Relaxed structures: CaZr2Pt2

In CaZr2Pt2, every Zr atom was replaced by Ti, Nb or Hf. Each began in the structure of CaZr2Pt2, and the atoms and the lattice relaxed within its symmetry.

CaZr2Pt2 (I4/mmm), relaxed in rVV10 (VASP):
{"group": "I4/mmm", "cell": {"a": 4.685, "c": 10.897}, "sites": [["Ca", "2a", 0, 0, 0], ["Pt", "4e", 0, 0, 0.3774], ["Zr", "4d", 0, 0.5, 0.25]]}

CaZr2Pt2 (I4/mmm), relaxed in MS-B86bl (VASP):
{"group": "I4/mmm", "cell": {"a": 4.646, "c": 10.689}, "sites": [["Ca", "2a", 0, 0, 0], ["Pt", "4e", 0, 0, 0.3779], ["Zr", "4d", 0, 0.5, 0.25]]}

CaZr2Pt2 (I4/mmm), relaxed in HSEsol (our DFT code):
{"group": "I4/mmm", "cell": {"a": 4.621, "c": 10.519}, "sites": [["Ca", "2a", 0, 0, 0], ["Pt", "4e", 0, 0, 0.3775], ["Zr", "4d", 0, 0.5, 0.25]]}

CaTi2Pt2 (I4/mmm), relaxed in PBEsol (our DFT code):
{"group": "I4/mmm", "cell": {"a": 4.345, "c": 10.423}, "sites": [["Ca", "2a", 0, 0, 0], ["Pt", "4e", 0, 0, 0.3747], ["Ti", "4d", 0, 0.5, 0.25]]}

CaTi2Pt2 (I4/mmm), relaxed in rVV10 (VASP):
{"group": "I4/mmm", "cell": {"a": 4.404, "c": 10.71}, "sites": [["Ca", "2a", 0, 0, 0], ["Pt", "4e", 0, 0, 0.3745], ["Ti", "4d", 0, 0.5, 0.25]]}

CaTi2Pt2 (I4/mmm), relaxed in r2SCAN+SOC (our DFT code):
{"group": "I4/mmm", "cell": {"a": 4.365, "c": 10.503}, "sites": [["Ca", "2a", 0, 0, 0], ["Pt", "4e", 0, 0, 0.3752], ["Ti", "4d", 0, 0.5, 0.25]]}

CaTi2Pt2 (I4/mmm), relaxed in MS-B86bl (VASP):
{"group": "I4/mmm", "cell": {"a": 4.383, "c": 10.505}, "sites": [["Ca", "2a", 0, 0, 0], ["Pt", "4e", 0, 0, 0.3754], ["Ti", "4d", 0, 0.5, 0.25]]}

CaTi2Pt2 (I4/mmm), relaxed in HSE06 (our DFT code):
{"group": "I4/mmm", "cell": {"a": 4.357, "c": 10.531}, "sites": [["Ca", "2a", 0, 0, 0], ["Pt", "4e", 0, 0, 0.375], ["Ti", "4d", 0, 0.5, 0.25]]}

CaTi2Pt2 (I4/mmm), relaxed in HSEsol (our DFT code):
{"group": "I4/mmm", "cell": {"a": 4.327, "c": 10.419}, "sites": [["Ca", "2a", 0, 0, 0], ["Pt", "4e", 0, 0, 0.375], ["Ti", "4d", 0, 0.5, 0.25]]}

CaNb2Pt2 (I4/mmm), unstable to distortion according to a learned potential, relaxed in PBEsol (our DFT code):
{"group": "I4/mmm", "cell": {"a": 4.14, "c": 11.811}, "sites": [["Ca", "2a", 0, 0, 0], ["Nb", "4d", 0, 0.5, 0.25], ["Pt", "4e", 0, 0, 0.391]]}

CaNb2Pt2 (I4/mmm), unstable to distortion according to a learned potential, relaxed in rVV10 (VASP):
{"group": "I4/mmm", "cell": {"a": 4.177, "c": 12.237}, "sites": [["Ca", "2a", 0, 0, 0], ["Nb", "4d", 0, 0.5, 0.25], ["Pt", "4e", 0, 0, 0.3923]]}

CaNb2Pt2 (I4/mmm), unstable to distortion according to a learned potential, relaxed in r2SCAN+SOC (our DFT code):
{"group": "I4/mmm", "cell": {"a": 4.18, "c": 11.834}, "sites": [["Ca", "2a", 0, 0, 0], ["Nb", "4d", 0, 0.5, 0.25], ["Pt", "4e", 0, 0, 0.3904]]}

CaNb2Pt2 (I4/mmm), unstable to distortion according to a learned potential, relaxed in MS-B86bl (VASP):
{"group": "I4/mmm", "cell": {"a": 4.203, "c": 11.708}, "sites": [["Ca", "2a", 0, 0, 0], ["Nb", "4d", 0, 0.5, 0.25], ["Pt", "4e", 0, 0, 0.3895]]}

CaNb2Pt2 (I4/mmm), unstable to distortion according to a learned potential, relaxed in HSE06 (our DFT code):
{"group": "I4/mmm", "cell": {"a": 4.158, "c": 11.903}, "sites": [["Ca", "2a", 0, 0, 0], ["Nb", "4d", 0, 0.5, 0.25], ["Pt", "4e", 0, 0, 0.3907]]}

CaNb2Pt2 (I4/mmm), unstable to distortion according to a learned potential, relaxed in HSEsol (our DFT code):
{"group": "I4/mmm", "cell": {"a": 4.129, "c": 11.804}, "sites": [["Ca", "2a", 0, 0, 0], ["Nb", "4d", 0, 0.5, 0.25], ["Pt", "4e", 0, 0, 0.391]]}

CaHf2Pt2 (I4/mmm), relaxed in PBEsol (our DFT code):
{"group": "I4/mmm", "cell": {"a": 4.555, "c": 10.691}, "sites": [["Ca", "2a", 0, 0, 0], ["Hf", "4d", 0, 0.5, 0.25], ["Pt", "4e", 0, 0, 0.3778]]}

CaHf2Pt2 (I4/mmm), relaxed in rVV10 (VASP):
{"group": "I4/mmm", "cell": {"a": 4.621, "c": 10.983}, "sites": [["Ca", "2a", 0, 0, 0], ["Hf", "4d", 0, 0.5, 0.25], ["Pt", "4e", 0, 0, 0.3775]]}

CaHf2Pt2 (I4/mmm), relaxed in r2SCAN+SOC (our DFT code):
{"group": "I4/mmm", "cell": {"a": 4.575, "c": 10.747}, "sites": [["Ca", "2a", 0, 0, 0], ["Hf", "4d", 0, 0.5, 0.25], ["Pt", "4e", 0, 0, 0.3784]]}

CaHf2Pt2 (I4/mmm), relaxed in MS-B86bl (VASP):
{"group": "I4/mmm", "cell": {"a": 4.568, "c": 10.767}, "sites": [["Ca", "2a", 0, 0, 0], ["Hf", "4d", 0, 0.5, 0.25], ["Pt", "4e", 0, 0, 0.3776]]}

CaHf2Pt2 (I4/mmm), relaxed in HSE06 (our DFT code):
{"group": "I4/mmm", "cell": {"a": 4.591, "c": 10.778}, "sites": [["Ca", "2a", 0, 0, 0], ["Hf", "4d", 0, 0.5, 0.25], ["Pt", "4e", 0, 0, 0.378]]}

CaHf2Pt2 (I4/mmm), relaxed in HSEsol (our DFT code):
{"group": "I4/mmm", "cell": {"a": 4.56, "c": 10.663}, "sites": [["Ca", "2a", 0, 0, 0], ["Hf", "4d", 0, 0.5, 0.25], ["Pt", "4e", 0, 0, 0.3781]]}

CaTi2Pt2 (I4/mmm), held on the lattice of CaZr2Pt2, relaxed in r2SCAN (our DFT code):
{"group": "I4/mmm", "cell": {"a": 4.652, "c": 10.663}, "sites": [["Ca", "2a", 0, 0, 0], ["Pt", "4e", 0, 0, 0.3693], ["Ti", "4d", 0, 0.5, 0.25]]}

CaTi2Pt2 (I4/mmm), held on the lattice of CaZr2Pt2, relaxed in PBEsol (our DFT code):
{"group": "I4/mmm", "cell": {"a": 4.616, "c": 10.585}, "sites": [["Ca", "2a", 0, 0, 0], ["Pt", "4e", 0, 0, 0.3694], ["Ti", "4d", 0, 0.5, 0.25]]}

CaTi2Pt2 (I4/mmm), held on the lattice of CaZr2Pt2, relaxed in rVV10 (VASP):
{"group": "I4/mmm", "cell": {"a": 4.685, "c": 10.897}, "sites": [["Ca", "2a", 0, 0, 0], ["Pt", "4e", 0, 0, 0.3679], ["Ti", "4d", 0, 0.5, 0.25]]}

CaTi2Pt2 (I4/mmm), held on the lattice of CaZr2Pt2, relaxed in r2SCAN+SOC (our DFT code):
{"group": "I4/mmm", "cell": {"a": 4.645, "c": 10.662}, "sites": [["Ca", "2a", 0, 0, 0], ["Pt", "4e", 0, 0, 0.37], ["Ti", "4d", 0, 0.5, 0.25]]}

CaTi2Pt2 (I4/mmm), held on the lattice of CaZr2Pt2, relaxed in MS-B86bl (VASP):
{"group": "I4/mmm", "cell": {"a": 4.646, "c": 10.689}, "sites": [["Ca", "2a", 0, 0, 0], ["Pt", "4e", 0, 0, 0.3705], ["Ti", "4d", 0, 0.5, 0.25]]}

CaTi2Pt2 (I4/mmm), held on the lattice of CaZr2Pt2, relaxed in HSE06 (our DFT code):
{"group": "I4/mmm", "cell": {"a": 4.649, "c": 10.636}, "sites": [["Ca", "2a", 0, 0, 0], ["Pt", "4e", 0, 0, 0.369], ["Ti", "4d", 0, 0.5, 0.25]]}

CaTi2Pt2 (I4/mmm), held on the lattice of CaZr2Pt2, relaxed in HSEsol (our DFT code):
{"group": "I4/mmm", "cell": {"a": 4.621, "c": 10.52}, "sites": [["Ca", "2a", 0, 0, 0], ["Pt", "4e", 0, 0, 0.3694], ["Ti", "4d", 0, 0.5, 0.25]]}
